Relaxed structures: Te

In pure Te at 1 GPa, every Te atom was replaced by S or Se. Each began in the structure of Te, and the atoms and the lattice relaxed at 1 GPa within its symmetry.

S (P3221), at 1 GPa, relaxed in PBE+D3(BJ) (ABINIT):
{"group": "P3_221", "cell": {"a": 4.139, "c": 4.438}, "sites": [["S", "3a", 0, 0.2055, "1/3"]]}

Se (P3221), at 1 GPa, relaxed in PBE+D3(BJ) (ABINIT):
{"group": "P3_221", "cell": {"a": 3.973, "c": 5.143}, "sites": [["Se", "3a", 0, 0.255, "1/3"]]}
